Relaxed structures: ZrTi2VN4

In ZrTi2VN4, one N atom in 16 (next to 3 Ti and 3 Zr) was replaced by C or S. All runs used one cell of 32 atoms, in which the atoms and the lattice relaxed.

ZrTi2VN4 (R-3m), relaxed in r2SCAN+D3(BJ)-ATM:
{"group": "R-3m", "cell": {"a": 3.028, "c": 29.683}, "sites": [["N", "6c", 0, 0, 0.1277], ["N", "6c", 0, 0, 0.3813], ["Ti", "6c", 0, 0, 0.2453], ["V", "3b", 0, 0, 0.5], ["Zr", "3a", 0, 0, 0]]}

ZrTi2VN4 (R-3m), relaxed in HSE06:
{"group": "R-3m", "cell": {"a": 3.012, "c": 29.616}, "sites": [["N", "6c", 0, 0, 0.1274], ["N", "6c", 0, 0, 0.3818], ["Ti", "6c", 0, 0, 0.2451], ["V", "3b", 0, 0, 0.5], ["Zr", "3a", 0, 0, 0]]}

C substituting for N (next to 3 Ti and 3 Zr) in ZrTi2VN4 (R-3m), 1 in 16, relaxed in r2SCAN:
{"group": "R3m", "cell": {"a": 6.087, "c": 29.77}, "sites": [["C", "3a", 0, 0, 0.8807], ["N", "3a", 0, 0, 0.1186], ["N", "3a", 0, 0, 0.3716], ["N", "3a", 0, 0, 0.6261], ["N", "9b", 0.0019, 0.501, 0.8808], ["N", "9b", 0.0032, 0.5016, 0.119], ["N", "9b", 0.1677, 0.3354, 0.9617], ["N", "9b", 0.1679, 0.3358, 0.7063], ["Ti", "3a", 0, 0, 0.2564], ["Ti", "3a", 0, 0, 0.7463], ["Ti", "9b", 0.1668, 0.3336, 0.0781], ["Ti", "9b", 0.1692, 0.3384, 0.5867], ["V", "3a", 0, 0, 0.997], ["V", "9b", 0.1803, 0.3607, 0.3348], ["Zr", "3a", 0, 0, 0.5004], ["Zr", "9b", 0.0009, 0.5004, 0.5001]]}

C substituting for N (next to 3 Ti and 3 Zr) in ZrTi2VN4 (R-3m), 1 in 16, relaxed in PBEsol:
{"group": "R3m", "cell": {"a": 6.041, "c": 29.569}, "sites": [["C", "3a", 0, 0, 0.8808], ["N", "3a", 0, 0, 0.1184], ["N", "3a", 0, 0, 0.3708], ["N", "3a", 0, 0, 0.6264], ["N", "9b", 0.0016, 0.5008, 0.8811], ["N", "9b", 0.0025, 0.5012, 0.1188], ["N", "9b", 0.1676, 0.3353, 0.706], ["N", "9b", 0.1676, 0.3353, 0.9621], ["Ti", "3a", 0, 0, 0.2557], ["Ti", "3a", 0, 0, 0.7462], ["Ti", "9b", 0.1667, 0.3335, 0.0782], ["Ti", "9b", 0.1684, 0.3368, 0.587], ["V", "3a", 0, 0, 0.998], ["V", "9b", 0.1785, 0.3571, 0.3345], ["Zr", "3a", 0, 0, 0.5004], ["Zr", "9b", 0, 0.5, 0.5]]}

C substituting for N (next to 3 Ti and 3 Zr) in ZrTi2VN4 (R-3m), 1 in 16, relaxed in r2SCAN+D3(BJ)-ATM:
{"group": "R3m", "cell": {"a": 6.072, "c": 29.708}, "sites": [["C", "3a", 0, 0, 0.3807], ["N", "3a", 0, 0, 0.1261], ["N", "3a", 0, 0, 0.6185], ["N", "3a", 0, 0, 0.8715], ["N", "9b", 0.0019, 0.501, 0.3809], ["N", "9b", 0.0031, 0.5015, 0.6189], ["N", "9b", 0.1677, 0.3354, 0.4618], ["N", "9b", 0.1678, 0.3357, 0.2063], ["Ti", "3a", 0, 0, 0.2463], ["Ti", "3a", 0, 0, 0.7563], ["Ti", "9b", 0.1668, 0.3336, 0.5781], ["Ti", "9b", 0.1691, 0.3382, 0.0868], ["V", "3a", 0, 0, 0.4973], ["V", "9b", 0.1799, 0.3599, 0.8348], ["Zr", "3a", 0, 0, 0.0004], ["Zr", "9b", 0.0008, 0.5004, 0.0001]]}

C substituting for N (next to 3 Ti and 3 Zr) in ZrTi2VN4 (R-3m), 1 in 16, relaxed in HSE06:
{"group": "R3m", "cell": {"a": 6.043, "c": 29.667}, "sites": [["C", "3a", 0, 0, 0.119], ["N", "3a", 0, 0, 0.3753], ["N", "3a", 0, 0, 0.628], ["N", "3a", 0, 0, 0.8822], ["N", "9b", 0.0001, 0.5, 0.6265], ["N", "9b", 0.0041, 0.502, 0.3718], ["N", "9b", 0.1677, 0.3353, 0.4522], ["N", "9b", 0.1687, 0.3375, 0.2147], ["Ti", "3a", 0, 0, 0.2528], ["Ti", "3a", 0, 0, 0.7431], ["Ti", "9b", 0.0003, 0.5002, 0.2555], ["Ti", "9b", 0.0071, 0.5035, 0.7466], ["V", "3a", 0, 0, 0.0024], ["V", "9b", 0.0369, 0.5185, 0.9989], ["Zr", "3a", 0, 0, 0.4996], ["Zr", "9b", 0.1672, 0.3344, 0.8332]]}

S substituting for N (next to 3 Ti and 3 Zr) in ZrTi2VN4 (R-3m), 1 in 16, spin-polarized, relaxed in r2SCAN:
{"group": "R3m", "cell": {"a": 6.168, "c": 30.168}, "sites": [["N", "3a", 0, 0, 0.1268], ["N", "3a", 0, 0, 0.3852], ["N", "3a", 0, 0, 0.8665], ["N", "9b", 0.0023, 0.5012, 0.6194], ["N", "9b", 0.0037, 0.5018, 0.8726], ["N", "9b", 0.1668, 0.3337, 0.715], ["N", "9b", 0.1672, 0.3343, 0.4601], ["S", "3a", 0, 0, 0.6179], ["Ti", "3a", 0, 0, 0.2473], ["Ti", "3a", 0, 0, 0.7555], ["Ti", "9b", 0.167, 0.334, 0.0871], ["Ti", "9b", 0.1836, 0.3672, 0.5749], ["V", "3a", 0, 0, 0.4989], ["V", "9b", 0.1689, 0.3377, 0.834], ["Zr", "3a", 0, 0, 0.9999], ["Zr", "9b", 0.0186, 0.5093, 0.0042]]}

S substituting for N (next to 3 Ti and 3 Zr) in ZrTi2VN4 (R-3m), 1 in 16, spin-polarized, relaxed in PBEsol:
{"group": "R3m", "cell": {"a": 6.088, "c": 29.942}, "sites": [["N", "3a", 0, 0, 0.1348], ["N", "3a", 0, 0, 0.6149], ["N", "3a", 0, 0, 0.8725], ["N", "9b", 0.1669, 0.3338, 0.951], ["N", "9b", 0.1669, 0.3338, 0.4613], ["N", "9b", 0.1673, 0.3346, 0.2054], ["N", "9b", 0.1676, 0.3352, 0.7145], ["S", "3a", 0, 0, 0.3828], ["Ti", "3a", 0, 0, 0.2429], ["Ti", "3a", 0, 0, 0.7528], ["Ti", "9b", 0.0314, 0.5157, 0.7593], ["Ti", "9b", 0.1671, 0.3342, 0.5793], ["V", "3a", 0, 0, 0.5018], ["V", "9b", 0.0144, 0.5072, 0.4992], ["Zr", "3a", 0, 0, 0.0005], ["Zr", "9b", 0.1745, 0.3491, 0.3292]]}

S substituting for N (next to 3 Ti and 3 Zr) in ZrTi2VN4 (R-3m), 1 in 16, spin-polarized, relaxed in r2SCAN+D3(BJ)-ATM:
{"group": "R3m", "cell": {"a": 6.152, "c": 30.091}, "sites": [["N", "3a", 0, 0, 0.3665], ["N", "3a", 0, 0, 0.6269], ["N", "3a", 0, 0, 0.8852], ["N", "9b", 0.0022, 0.5011, 0.1193], ["N", "9b", 0.0034, 0.5017, 0.3725], ["N", "9b", 0.1668, 0.3336, 0.2151], ["N", "9b", 0.167, 0.3341, 0.9602], ["S", "3a", 0, 0, 0.1179], ["Ti", "3a", 0, 0, 0.2556], ["Ti", "3a", 0, 0, 0.7472], ["Ti", "9b", 0.1669, 0.3338, 0.5872], ["Ti", "9b", 0.1834, 0.3669, 0.0749], ["V", "3a", 0, 0, 0.9989], ["V", "9b", 0.1689, 0.3377, 0.334], ["Zr", "3a", 0, 0, 0.4999], ["Zr", "9b", 0.0184, 0.5092, 0.5042]]}

S substituting for N (next to 3 Ti and 3 Zr) in ZrTi2VN4 (R-3m), 1 in 16, spin-polarized, relaxed in HSE06:
{"group": "R3m", "cell": {"a": 6.149, "c": 30.165}, "sites": [["N", "3a", 0, 0, 0.1145], ["N", "3a", 0, 0, 0.3748], ["N", "3a", 0, 0, 0.6323], ["N", "9b", 0.0004, 0.5002, 0.1182], ["N", "9b", 0.0073, 0.5037, 0.3737], ["N", "9b", 0.1677, 0.3353, 0.2139], ["N", "9b", 0.1724, 0.3449, 0.9604], ["S", "3a", 0, 0, 0.8819], ["Ti", "3a", 0, 0, 0.2517], ["Ti", "3a", 0, 0, 0.7466], ["Ti", "9b", 0.0021, 0.5011, 0.7466], ["Ti", "9b", 0.0363, 0.5182, 0.2576], ["V", "3a", 0, 0, 0.0001], ["V", "9b", 0.0021, 0.5011, 0], ["Zr", "3a", 0, 0, 0.4996], ["Zr", "9b", 0.177, 0.354, 0.829]]}
